Relaxed structures: Mg2SnPbS2Se2

A uniaxial stress strained Mg2SnPbS2Se2 along [001]. Positive strain is tensile. Indices refer to the conventional cell of the ordered crystal (Cm). The atoms and the rest of the lattice relaxed, so that the only stress is the imposed one.

Mg2SnPbS2Se2 (Cm), relaxed in r2SCAN:
{"group": "Cm", "cell": {"a": 13.895, "b": 3.963, "c": 6.792, "beta": 97.62}, "sites": [["Mg", "2a", 0.0001, 0, 0.9958], ["Mg", "2a", 0.0021, 0.5, 0.5061], ["Pb", "2a", 0.2354, 0.5, 0.2688], ["S", "2a", 0.0885, 0, 0.3456], ["S", "2a", 0.4065, 0.5, 0.6466], ["Se", "2a", 0.1238, 0.5, 0.8709], ["Se", "2a", 0.3774, 0, 0.1153], ["Sn", "2a", 0.2661, 0, 0.7509]]}

Mg2SnPbS2Se2 (Cm), relaxed in PBEsol:
{"group": "Cm", "cell": {"a": 13.602, "b": 3.956, "c": 6.768, "beta": 98.55}, "sites": [["Mg", "2a", 0.0003, 0.5, 0.5019], ["Mg", "2a", 0.0007, 0, 0.9977], ["Pb", "2a", 0.2409, 0.5, 0.269], ["S", "2a", 0.0943, 0, 0.355], ["S", "2a", 0.4015, 0.5, 0.6414], ["Se", "2a", 0.1206, 0.5, 0.8692], ["Se", "2a", 0.3812, 0, 0.1194], ["Sn", "2a", 0.2604, 0, 0.7464]]}

Mg2SnPbS2Se2 (Cm), -2% uniaxial strain along [001], relaxed in r2SCAN:
{"group": "Cm", "cell": {"a": 13.991, "b": 3.976, "c": 6.655, "beta": 97.04}, "sites": [["Mg", "2a", 0, 0, 0.9957], ["Mg", "2a", 0.0016, 0.5, 0.5048], ["Pb", "2a", 0.2345, 0.5, 0.2718], ["S", "2a", 0.0877, 0, 0.3445], ["S", "2a", 0.4075, 0.5, 0.6481], ["Se", "2a", 0.1257, 0.5, 0.8686], ["Se", "2a", 0.3761, 0, 0.1179], ["Sn", "2a", 0.2669, 0, 0.7487]]}

Mg2SnPbS2Se2 (Cm), -2% uniaxial strain along [001], relaxed in PBEsol:
{"group": "Cm", "cell": {"a": 13.726, "b": 3.963, "c": 6.633, "beta": 97.68}, "sites": [["Mg", "2a", 0.0003, 0.5, 0.5019], ["Mg", "2a", 0.0006, 0, 0.9971], ["Pb", "2a", 0.2393, 0.5, 0.2722], ["S", "2a", 0.0919, 0, 0.3518], ["S", "2a", 0.4038, 0.5, 0.6441], ["Se", "2a", 0.1232, 0.5, 0.8684], ["Se", "2a", 0.3789, 0, 0.1199], ["Sn", "2a", 0.262, 0, 0.7445]]}

Mg2SnPbS2Se2 (Cm), -2% uniaxial strain along [001], relaxed in r2SCAN+rVV10+SOC:
{"group": "Cm", "cell": {"a": 13.96, "b": 3.955, "c": 6.605, "beta": 96.94}, "sites": [["Mg", "2a", 0.0004, 0, 0.9964], ["Mg", "2a", 0.001, 0.5, 0.5037], ["Pb", "2a", 0.2346, 0.5, 0.2714], ["S", "2a", 0.0876, 0, 0.3462], ["S", "2a", 0.4076, 0.5, 0.649], ["Se", "2a", 0.1259, 0.5, 0.8691], ["Se", "2a", 0.3759, 0, 0.1186], ["Sn", "2a", 0.2669, 0, 0.7457]]}

Mg2SnPbS2Se2 (Cm), -1% uniaxial strain along [001], relaxed in r2SCAN:
{"group": "Cm", "cell": {"a": 13.944, "b": 3.97, "c": 6.723, "beta": 97.33}, "sites": [["Mg", "2a", 0.0001, 0, 0.9957], ["Mg", "2a", 0.0018, 0.5, 0.5054], ["Pb", "2a", 0.235, 0.5, 0.2702], ["S", "2a", 0.088, 0, 0.345], ["S", "2a", 0.407, 0.5, 0.6474], ["Se", "2a", 0.1247, 0.5, 0.8698], ["Se", "2a", 0.3767, 0, 0.1165], ["Sn", "2a", 0.2665, 0, 0.7499]]}

Mg2SnPbS2Se2 (Cm), -1% uniaxial strain along [001], relaxed in PBEsol:
{"group": "Cm", "cell": {"a": 13.665, "b": 3.96, "c": 6.7, "beta": 98.11}, "sites": [["Mg", "2a", 0.0003, 0.5, 0.5019], ["Mg", "2a", 0.0006, 0, 0.9974], ["Pb", "2a", 0.2401, 0.5, 0.2706], ["S", "2a", 0.093, 0, 0.3533], ["S", "2a", 0.4027, 0.5, 0.6429], ["Se", "2a", 0.1219, 0.5, 0.8689], ["Se", "2a", 0.38, 0, 0.1196], ["Sn", "2a", 0.2612, 0, 0.7456]]}

Mg2SnPbS2Se2 (Cm), -1% uniaxial strain along [001], relaxed in r2SCAN+rVV10+SOC:
{"group": "Cm", "cell": {"a": 13.913, "b": 3.948, "c": 6.672, "beta": 97.25}, "sites": [["Mg", "2a", 0.0005, 0, 0.9965], ["Mg", "2a", 0.0012, 0.5, 0.5041], ["Pb", "2a", 0.2351, 0.5, 0.2698], ["S", "2a", 0.088, 0, 0.3466], ["S", "2a", 0.4071, 0.5, 0.6484], ["Se", "2a", 0.125, 0.5, 0.8703], ["Se", "2a", 0.3766, 0, 0.1174], ["Sn", "2a", 0.2665, 0, 0.7469]]}

Mg2SnPbS2Se2 (Cm), +1% uniaxial strain along [001], relaxed in r2SCAN:
{"group": "Cm", "cell": {"a": 13.85, "b": 3.957, "c": 6.859, "beta": 97.85}, "sites": [["Mg", "2a", 0.0002, 0, 0.9959], ["Mg", "2a", 0.0025, 0.5, 0.507], ["Pb", "2a", 0.2358, 0.5, 0.2675], ["S", "2a", 0.0889, 0, 0.346], ["S", "2a", 0.4059, 0.5, 0.6457], ["Se", "2a", 0.123, 0.5, 0.872], ["Se", "2a", 0.3779, 0, 0.1137], ["Sn", "2a", 0.2659, 0, 0.7521]]}

Mg2SnPbS2Se2 (Cm), +1% uniaxial strain along [001], relaxed in PBEsol:
{"group": "Cm", "cell": {"a": 13.541, "b": 3.953, "c": 6.836, "beta": 98.98}, "sites": [["Mg", "2a", 0.0003, 0.5, 0.5018], ["Mg", "2a", 0.0008, 0, 0.9981], ["Pb", "2a", 0.2417, 0.5, 0.2676], ["S", "2a", 0.0957, 0, 0.3571], ["S", "2a", 0.4002, 0.5, 0.6396], ["Se", "2a", 0.1193, 0.5, 0.8693], ["Se", "2a", 0.3824, 0, 0.1193], ["Sn", "2a", 0.2596, 0, 0.7471]]}

Mg2SnPbS2Se2 (Cm), +1% uniaxial strain along [001], relaxed in r2SCAN+rVV10+SOC:
{"group": "Cm", "cell": {"a": 13.814, "b": 3.937, "c": 6.806, "beta": 97.86}, "sites": [["Mg", "2a", 0.0005, 0, 0.9966], ["Mg", "2a", 0.0017, 0.5, 0.5052], ["Pb", "2a", 0.2361, 0.5, 0.267], ["S", "2a", 0.0889, 0, 0.3477], ["S", "2a", 0.406, 0.5, 0.6468], ["Se", "2a", 0.1231, 0.5, 0.8724], ["Se", "2a", 0.378, 0, 0.115], ["Sn", "2a", 0.2657, 0, 0.7492]]}

Mg2SnPbS2Se2 (Cm), +2% uniaxial strain along [001], relaxed in r2SCAN:
{"group": "Cm", "cell": {"a": 13.801, "b": 3.951, "c": 6.927, "beta": 98.1}, "sites": [["Mg", "2a", 0.0002, 0, 0.996], ["Mg", "2a", 0.0029, 0.5, 0.508], ["Pb", "2a", 0.2364, 0.5, 0.2665], ["S", "2a", 0.0894, 0, 0.3468], ["S", "2a", 0.4052, 0.5, 0.6443], ["Se", "2a", 0.1221, 0.5, 0.873], ["Se", "2a", 0.3785, 0, 0.1123], ["Sn", "2a", 0.2654, 0, 0.7531]]}

Mg2SnPbS2Se2 (Cm), +2% uniaxial strain along [001], relaxed in PBEsol:
{"group": "Cm", "cell": {"a": 13.482, "b": 3.949, "c": 6.904, "beta": 99.39}, "sites": [["Mg", "2a", 0.0003, 0.5, 0.5018], ["Mg", "2a", 0.0009, 0, 0.9985], ["Pb", "2a", 0.2424, 0.5, 0.2664], ["S", "2a", 0.0972, 0, 0.3594], ["S", "2a", 0.3988, 0.5, 0.6377], ["Se", "2a", 0.118, 0.5, 0.8692], ["Se", "2a", 0.3836, 0, 0.1194], ["Sn", "2a", 0.2588, 0, 0.7475]]}

Mg2SnPbS2Se2 (Cm), +2% uniaxial strain along [001], relaxed in r2SCAN+rVV10+SOC:
{"group": "Cm", "cell": {"a": 13.763, "b": 3.932, "c": 6.874, "beta": 98.16}, "sites": [["Mg", "2a", 0.0005, 0, 0.9967], ["Mg", "2a", 0.002, 0.5, 0.5058], ["Pb", "2a", 0.2366, 0.5, 0.2658], ["S", "2a", 0.0895, 0, 0.3485], ["S", "2a", 0.4052, 0.5, 0.6456], ["Se", "2a", 0.1222, 0.5, 0.8733], ["Se", "2a", 0.3787, 0, 0.1139], ["Sn", "2a", 0.2652, 0, 0.7504]]}

Mg2SnPbS2Se2 (Cm), +2% uniaxial strain along [001], other dimensions held, relaxed in r2SCAN:
{"group": "Cm", "cell": {"a": 13.899, "b": 3.963, "c": 6.927, "beta": 97.79}, "sites": [["Mg", "2a", 0.0001, 0, 0.9959], ["Mg", "2a", 0.0032, 0.5, 0.509], ["Pb", "2a", 0.2348, 0.5, 0.2647], ["S", "2a", 0.0883, 0, 0.3452], ["S", "2a", 0.4063, 0.5, 0.6466], ["Se", "2a", 0.1229, 0.5, 0.8733], ["Se", "2a", 0.3775, 0, 0.1119], ["Sn", "2a", 0.267, 0, 0.7533]]}

Mg2SnPbS2Se2 (Cm), +2% uniaxial strain along [001], other dimensions held, relaxed in PBEsol:
{"group": "Cm", "cell": {"a": 13.608, "b": 3.956, "c": 6.903, "beta": 98.72}, "sites": [["Mg", "2a", 0.0008, 0, 0.9979], ["Mg", "2a", 0.0009, 0.5, 0.503], ["Pb", "2a", 0.2408, 0.5, 0.2666], ["S", "2a", 0.095, 0, 0.3557], ["S", "2a", 0.4003, 0.5, 0.6394], ["Se", "2a", 0.1194, 0.5, 0.8704], ["Se", "2a", 0.3819, 0, 0.1177], ["Sn", "2a", 0.2608, 0, 0.7493]]}

Mg2SnPbS2Se2 (Cm), +2% uniaxial strain along [001], other dimensions held, relaxed in r2SCAN+rVV10+SOC:
{"group": "Cm", "cell": {"a": 13.87, "b": 3.943, "c": 6.874, "beta": 97.73}, "sites": [["Mg", "2a", 0.0004, 0, 0.9966], ["Mg", "2a", 0.0025, 0.5, 0.5071], ["Pb", "2a", 0.2349, 0.5, 0.2643], ["S", "2a", 0.0881, 0, 0.3467], ["S", "2a", 0.4064, 0.5, 0.6478], ["Se", "2a", 0.1231, 0.5, 0.8738], ["Se", "2a", 0.3774, 0, 0.1132], ["Sn", "2a", 0.267, 0, 0.7506]]}
